Relaxed structures: Nb2WCN2

In Nb2WCN2, one N atom in 8 was replaced by F, P or S. All runs used one cell of 24 atoms, in which the atoms and the lattice relaxed.

Nb2WCN2 (P-6m2), relaxed in r2SCAN+SOC:
{"group": "P-6m2", "cell": {"a": 2.943, "c": 8.66}, "sites": [["C", "1d", "1/3", "2/3", 0.5], ["N", "2h", "1/3", "2/3", 0.1527], ["Nb", "2i", "2/3", "1/3", 0.3349], ["W", "1e", "2/3", "1/3", 0]]}

Nb2WCN2 (P-6m2), relaxed in HSE06:
{"group": "P-6m2", "cell": {"a": 2.925, "c": 8.632}, "sites": [["C", "1d", "1/3", "2/3", 0.5], ["N", "2h", "1/3", "2/3", 0.1518], ["Nb", "2i", "2/3", "1/3", 0.335], ["W", "1e", "2/3", "1/3", 0]]}

F substituting for N in Nb2WCN2 (P-6m2), 1 in 8, relaxed in r2SCAN:
{"group": "P3m1", "cell": {"a": 5.895, "c": 8.804}, "sites": [["C", "1a", 0, 0, 0.4973], ["C", "3d", 0.5004, 0.0007, 0.4995], ["F", "1a", 0, 0, 0.7926], ["N", "1a", 0, 0, 0.1592], ["N", "3d", 0.002, 0.501, 0.8523], ["N", "3d", 0.5007, 0.0014, 0.1589], ["Nb", "1c", "2/3", "1/3", 0.3377], ["Nb", "1c", "2/3", "1/3", 0.6674], ["Nb", "3d", 0.1661, 0.3321, 0.3353], ["Nb", "3d", 0.1703, 0.3406, 0.6584], ["W", "1c", "2/3", "1/3", 0.0027], ["W", "3d", 0.1689, 0.3378, 0.0101]]}

F substituting for N in Nb2WCN2 (P-6m2), 1 in 8, relaxed in PBEsol:
{"group": "P3m1", "cell": {"a": 5.87, "c": 8.714}, "sites": [["C", "1a", 0, 0, 0.4977], ["C", "3d", 0.5003, 0.0007, 0.4995], ["F", "1a", 0, 0, 0.7934], ["N", "1a", 0, 0, 0.1587], ["N", "3d", 0.0018, 0.5009, 0.8498], ["N", "3d", 0.5009, 0.0019, 0.1607], ["Nb", "1c", "2/3", "1/3", 0.3369], ["Nb", "1c", "2/3", "1/3", 0.6683], ["Nb", "3d", 0.1661, 0.3322, 0.3347], ["Nb", "3d", 0.1705, 0.3409, 0.6598], ["W", "1c", "2/3", "1/3", 0.0026], ["W", "3d", 0.1695, 0.3389, 0.0097]]}

F substituting for N in Nb2WCN2 (P-6m2), 1 in 8, relaxed in r2SCAN+SOC:
{"group": "P3m1", "cell": {"a": 5.895, "c": 8.801}, "sites": [["C", "1a", 0, 0, 0.4974], ["C", "3d", 0.5004, 0.0008, 0.4995], ["F", "1a", 0, 0, 0.7929], ["N", "1a", 0, 0, 0.1591], ["N", "3d", 0.0022, 0.5011, 0.8522], ["N", "3d", 0.5008, 0.0015, 0.1589], ["Nb", "1c", "2/3", "1/3", 0.3376], ["Nb", "1c", "2/3", "1/3", 0.6673], ["Nb", "3d", 0.1661, 0.3322, 0.3352], ["Nb", "3d", 0.1703, 0.3406, 0.6585], ["W", "1c", "2/3", "1/3", 0.0026], ["W", "3d", 0.1691, 0.3381, 0.01]]}

F substituting for N in Nb2WCN2 (P-6m2), 1 in 8, relaxed in HSE06:
{"group": "P3m1", "cell": {"a": 5.861, "c": 8.775}, "sites": [["C", "1a", 0, 0, 0.4971], ["C", "3d", 0.5005, 0.0011, 0.4996], ["F", "1a", 0, 0, 0.7901], ["N", "1a", 0, 0, 0.1593], ["N", "3d", 0.0021, 0.501, 0.853], ["N", "3d", 0.5006, 0.0011, 0.1585], ["Nb", "1c", "2/3", "1/3", 0.3381], ["Nb", "1c", "2/3", "1/3", 0.6669], ["Nb", "3d", 0.1661, 0.3322, 0.3355], ["Nb", "3d", 0.1701, 0.3403, 0.6583], ["W", "1c", "2/3", "1/3", 0.0024], ["W", "3d", 0.1687, 0.3374, 0.0106]]}

P substituting for N in Nb2WCN2 (P-6m2), 1 in 8, relaxed in r2SCAN:
{"group": "P3m1", "cell": {"a": 5.965, "c": 8.767}, "sites": [["C", "1a", 0, 0, 0.4963], ["C", "3d", 0.503, 0.006, 0.4963], ["N", "1a", 0, 0, 0.1578], ["N", "3d", 0.0042, 0.5021, 0.8521], ["N", "3d", 0.5027, 0.0055, 0.1564], ["Nb", "1c", "2/3", "1/3", 0.3343], ["Nb", "1c", "2/3", "1/3", 0.6645], ["Nb", "3d", 0.1657, 0.3313, 0.3342], ["Nb", "3d", 0.1727, 0.3453, 0.6576], ["P", "1a", 0, 0, 0.8358], ["W", "1c", "2/3", "1/3", 0.0013], ["W", "3d", 0.1729, 0.3457, 0.0067]]}

P substituting for N in Nb2WCN2 (P-6m2), 1 in 8, relaxed in PBEsol:
{"group": "P3m1", "cell": {"a": 5.933, "c": 8.689}, "sites": [["C", "1a", 0, 0, 0.497], ["C", "3d", 0.503, 0.006, 0.4963], ["N", "1a", 0, 0, 0.1597], ["N", "3d", 0.0041, 0.5021, 0.8493], ["N", "3d", 0.5027, 0.0055, 0.1586], ["Nb", "1c", "2/3", "1/3", 0.3334], ["Nb", "1c", "2/3", "1/3", 0.6654], ["Nb", "3d", 0.1658, 0.3315, 0.3335], ["Nb", "3d", 0.1731, 0.3462, 0.6583], ["P", "1a", 0, 0, 0.8349], ["W", "1c", "2/3", "1/3", 0.0009], ["W", "3d", 0.1732, 0.3463, 0.0068]]}

P substituting for N in Nb2WCN2 (P-6m2), 1 in 8, relaxed in r2SCAN+SOC:
{"group": "P3m1", "cell": {"a": 5.965, "c": 8.766}, "sites": [["C", "1a", 0, 0, 0.4963], ["C", "3d", 0.503, 0.006, 0.4963], ["N", "1a", 0, 0, 0.1579], ["N", "3d", 0.0042, 0.5021, 0.8521], ["N", "3d", 0.5027, 0.0053, 0.1564], ["Nb", "1c", "2/3", "1/3", 0.3342], ["Nb", "1c", "2/3", "1/3", 0.6645], ["Nb", "3d", 0.1657, 0.3314, 0.3341], ["Nb", "3d", 0.1727, 0.3454, 0.6576], ["P", "1a", 0, 0, 0.8358], ["W", "1c", "2/3", "1/3", 0.0013], ["W", "3d", 0.1729, 0.3458, 0.0067]]}

P substituting for N in Nb2WCN2 (P-6m2), 1 in 8, relaxed in HSE06:
{"group": "P3m1", "cell": {"a": 5.927, "c": 8.741}, "sites": [["C", "1a", 0, 0, 0.4966], ["C", "3d", 0.5026, 0.0053, 0.4964], ["N", "1a", 0, 0, 0.1567], ["N", "3d", 0.0042, 0.5021, 0.853], ["N", "3d", 0.5028, 0.0055, 0.1558], ["Nb", "1c", "2/3", "1/3", 0.3343], ["Nb", "1c", "2/3", "1/3", 0.6642], ["Nb", "3d", 0.1657, 0.3313, 0.3342], ["Nb", "3d", 0.1727, 0.3453, 0.6573], ["P", "1a", 0, 0, 0.836], ["W", "1c", "2/3", "1/3", 0.0014], ["W", "3d", 0.1727, 0.3454, 0.007]]}

S substituting for N in Nb2WCN2 (P-6m2), 1 in 8, relaxed in r2SCAN:
{"group": "P3m1", "cell": {"a": 5.959, "c": 8.752}, "sites": [["C", "1a", 0, 0, 0.4976], ["C", "3d", 0.5022, 0.0044, 0.4971], ["N", "1a", 0, 0, 0.1563], ["N", "3d", 0.0042, 0.5021, 0.8498], ["N", "3d", 0.5018, 0.0037, 0.1574], ["Nb", "1c", "2/3", "1/3", 0.3343], ["Nb", "1c", "2/3", "1/3", 0.6655], ["Nb", "3d", 0.1658, 0.3315, 0.3342], ["Nb", "3d", 0.1725, 0.3449, 0.6587], ["S", "1a", 0, 0, 0.8337], ["W", "1c", "2/3", "1/3", 0.0014], ["W", "3d", 0.1733, 0.3466, 0.0066]]}

S substituting for N in Nb2WCN2 (P-6m2), 1 in 8, relaxed in PBEsol:
{"group": "P3m1", "cell": {"a": 5.928, "c": 8.673}, "sites": [["C", "1a", 0, 0, 0.498], ["C", "3d", 0.5026, 0.0052, 0.4971], ["N", "1a", 0, 0, 0.1582], ["N", "3d", 0.0038, 0.5019, 0.8474], ["N", "3d", 0.502, 0.004, 0.1593], ["Nb", "1c", "2/3", "1/3", 0.3333], ["Nb", "1c", "2/3", "1/3", 0.6665], ["Nb", "3d", 0.1659, 0.3317, 0.3336], ["Nb", "3d", 0.1727, 0.3454, 0.6594], ["S", "1a", 0, 0, 0.8329], ["W", "1c", "2/3", "1/3", 0.001], ["W", "3d", 0.1733, 0.3467, 0.0066]]}

S substituting for N in Nb2WCN2 (P-6m2), 1 in 8, relaxed in r2SCAN+SOC:
{"group": "P3m1", "cell": {"a": 5.959, "c": 8.749}, "sites": [["C", "1a", 0, 0, 0.4975], ["C", "3d", 0.5023, 0.0046, 0.4971], ["N", "1a", 0, 0, 0.1566], ["N", "3d", 0.0042, 0.5021, 0.8497], ["N", "3d", 0.5018, 0.0035, 0.1574], ["Nb", "1c", "2/3", "1/3", 0.3342], ["Nb", "1c", "2/3", "1/3", 0.6656], ["Nb", "3d", 0.1658, 0.3316, 0.3341], ["Nb", "3d", 0.1725, 0.345, 0.6587], ["S", "1a", 0, 0, 0.8336], ["W", "1c", "2/3", "1/3", 0.0013], ["W", "3d", 0.1733, 0.3466, 0.0066]]}

S substituting for N in Nb2WCN2 (P-6m2), 1 in 8, relaxed in HSE06:
{"group": "P3m1", "cell": {"a": 5.923, "c": 8.708}, "sites": [["C", "1a", 0, 0, 0.498], ["C", "3d", 0.502, 0.004, 0.4973], ["N", "1a", 0, 0, 0.156], ["N", "3d", 0.0044, 0.5022, 0.8497], ["N", "3d", 0.5018, 0.0035, 0.1573], ["Nb", "1c", "2/3", "1/3", 0.3344], ["Nb", "1c", "2/3", "1/3", 0.6656], ["Nb", "3d", 0.1658, 0.3315, 0.3342], ["Nb", "3d", 0.1724, 0.3449, 0.6589], ["S", "1a", 0, 0, 0.8334], ["W", "1c", "2/3", "1/3", 0.0015], ["W", "3d", 0.1731, 0.3462, 0.0065]]}
